Relaxed structures: NbMoSe3Te

In NbMoSe3Te, one Se atom in 12 (site 1 of 3) was replaced by S, Cl or As. All runs used one cell of 24 atoms, in which the atoms and the lattice relaxed.

NbMoSe3Te (P3m1), relaxed in optB88-vdW (CP2K):
{"group": "P3m1", "cell": {"a": 3.489, "c": 13.509}, "sites": [["Mo", "1a", 0, 0, 0.7438], ["Nb", "1c", "2/3", "1/3", 0.2639], ["Se", "1a", 0, 0, 0.3866], ["Se", "1c", "2/3", "1/3", 0.6223], ["Se", "1c", "2/3", "1/3", 0.8655], ["Te", "1a", 0, 0, 0.1178]]}

S substituting for Se (site 1 of 3) in NbMoSe3Te (P3m1), 1 in 12, relaxed in r2SCAN+D3(BJ) (VASP):
{"group": "P3m1", "cell": {"a": 6.843, "c": 13.202}, "sites": [["Mo", "1c", "2/3", "1/3", 0.2547], ["Mo", "3d", 0.1644, 0.3288, 0.2547], ["Nb", "1a", 0, 0, 0.7373], ["Nb", "3d", 0.0156, 0.5078, 0.7356], ["S", "1a", 0, 0, 0.1438], ["Se", "1a", 0, 0, 0.3798], ["Se", "1c", "2/3", "1/3", 0.6179], ["Se", "3d", 0.0004, 0.5002, 0.3767], ["Se", "3d", 0.1644, 0.3288, 0.6109], ["Se", "3d", 0.5001, 0.0002, 0.1321], ["Te", "1c", "2/3", "1/3", 0.8777], ["Te", "3d", 0.1669, 0.3338, 0.8862]]}

S substituting for Se (site 1 of 3) in NbMoSe3Te (P3m1), 1 in 12, relaxed in rev-vdW-DF2 (VASP):
{"group": "P3m1", "cell": {"a": 6.825, "c": 13.215}, "sites": [["Mo", "1c", "2/3", "1/3", 0.2547], ["Mo", "3d", 0.1644, 0.3289, 0.2547], ["Nb", "1a", 0, 0, 0.7369], ["Nb", "3d", 0.0126, 0.5063, 0.7359], ["S", "1a", 0, 0, 0.1426], ["Se", "1a", 0, 0, 0.3813], ["Se", "1c", "2/3", "1/3", 0.6151], ["Se", "3d", 0.0004, 0.5002, 0.3782], ["Se", "3d", 0.1652, 0.3303, 0.6091], ["Se", "3d", 0.5001, 0.0002, 0.1305], ["Te", "1c", "2/3", "1/3", 0.8807], ["Te", "3d", 0.1668, 0.3336, 0.8878]]}

Cl substituting for Se (site 1 of 3) in NbMoSe3Te (P3m1), 1 in 12, relaxed in r2SCAN+D3(BJ) (VASP):
{"group": "P3m1", "cell": {"a": 6.872, "c": 13.085}, "sites": [["Cl", "1a", 0, 0, 0.1374], ["Mo", "1c", "2/3", "1/3", 0.2566], ["Mo", "3d", 0.1681, 0.3362, 0.255], ["Nb", "1a", 0, 0, 0.7349], ["Nb", "3d", 0.5074, 0.0149, 0.7365], ["Se", "1a", 0, 0, 0.3776], ["Se", "1c", "2/3", "1/3", 0.6057], ["Se", "3d", 0.0037, 0.5018, 0.3791], ["Se", "3d", 0.1685, 0.337, 0.6139], ["Se", "3d", 0.5004, 0.0008, 0.1325], ["Te", "1c", "2/3", "1/3", 0.8902], ["Te", "3d", 0.1664, 0.3328, 0.8822]]}

Cl substituting for Se (site 1 of 3) in NbMoSe3Te (P3m1), 1 in 12, relaxed in rev-vdW-DF2 (VASP):
{"group": "P3m1", "cell": {"a": 6.851, "c": 13.073}, "sites": [["Cl", "1a", 0, 0, 0.1368], ["Mo", "1c", "2/3", "1/3", 0.2564], ["Mo", "3d", 0.1676, 0.3352, 0.2547], ["Nb", "1a", 0, 0, 0.7365], ["Nb", "3d", 0.0001, 0.5001, 0.7367], ["Se", "1a", 0, 0, 0.3801], ["Se", "1c", "2/3", "1/3", 0.6093], ["Se", "3d", 0.0034, 0.5017, 0.3809], ["Se", "3d", 0.1667, 0.3334, 0.6095], ["Se", "3d", 0.5005, 0.001, 0.1301], ["Te", "1c", "2/3", "1/3", 0.8863], ["Te", "3d", 0.1666, 0.3331, 0.8864]]}

As substituting for Se (site 1 of 3) in NbMoSe3Te (P3m1), 1 in 12, relaxed in r2SCAN+D3(BJ) (VASP):
{"group": "P3m1", "cell": {"a": 6.885, "c": 13.013}, "sites": [["As", "1a", 0, 0, 0.1324], ["Mo", "1c", "2/3", "1/3", 0.2527], ["Mo", "3d", 0.1671, 0.3341, 0.2537], ["Nb", "1a", 0, 0, 0.739], ["Nb", "3d", 0.0164, 0.5082, 0.7374], ["Se", "1a", 0, 0, 0.3764], ["Se", "1c", "2/3", "1/3", 0.6192], ["Se", "3d", 0.0006, 0.5003, 0.1306], ["Se", "3d", 0.1642, 0.3285, 0.6114], ["Se", "3d", 0.5013, 0.0025, 0.3772], ["Te", "1c", "2/3", "1/3", 0.8806], ["Te", "3d", 0.1664, 0.3328, 0.8896]]}

As substituting for Se (site 1 of 3) in NbMoSe3Te (P3m1), 1 in 12, relaxed in rev-vdW-DF2 (VASP):
{"group": "P3m1", "cell": {"a": 6.87, "c": 13.002}, "sites": [["As", "1a", 0, 0, 0.1296], ["Mo", "1c", "2/3", "1/3", 0.2527], ["Mo", "3d", 0.1672, 0.3344, 0.2537], ["Nb", "1a", 0, 0, 0.7388], ["Nb", "3d", 0.0121, 0.506, 0.7381], ["Se", "1a", 0, 0, 0.3778], ["Se", "1c", "2/3", "1/3", 0.616], ["Se", "3d", 0.0008, 0.5004, 0.1289], ["Se", "3d", 0.1652, 0.3304, 0.6096], ["Se", "3d", 0.5011, 0.0023, 0.3788], ["Te", "1c", "2/3", "1/3", 0.8844], ["Te", "3d", 0.1661, 0.3323, 0.8912]]}

As substituting for Se (site 1 of 3) in NbMoSe3Te (P3m1), 1 in 12, relaxed in optB88-vdW (CP2K):
{"group": "P3m1", "cell": {"a": 7.004, "c": 13.328}, "sites": [["As", "1a", 0, 0, 0.1338], ["Mo", "1c", "2/3", "1/3", 0.2533], ["Mo", "3d", 0.1669, 0.3338, 0.2543], ["Nb", "1a", 0, 0, 0.7385], ["Nb", "3d", 0.0112, 0.5056, 0.7371], ["Se", "1a", 0, 0, 0.3764], ["Se", "1c", "2/3", "1/3", 0.618], ["Se", "3d", 0.0006, 0.5003, 0.1321], ["Se", "3d", 0.1651, 0.3301, 0.6125], ["Se", "3d", 0.5013, 0.0025, 0.3768], ["Te", "1c", "2/3", "1/3", 0.8807], ["Te", "3d", 0.1664, 0.3329, 0.8869]]}
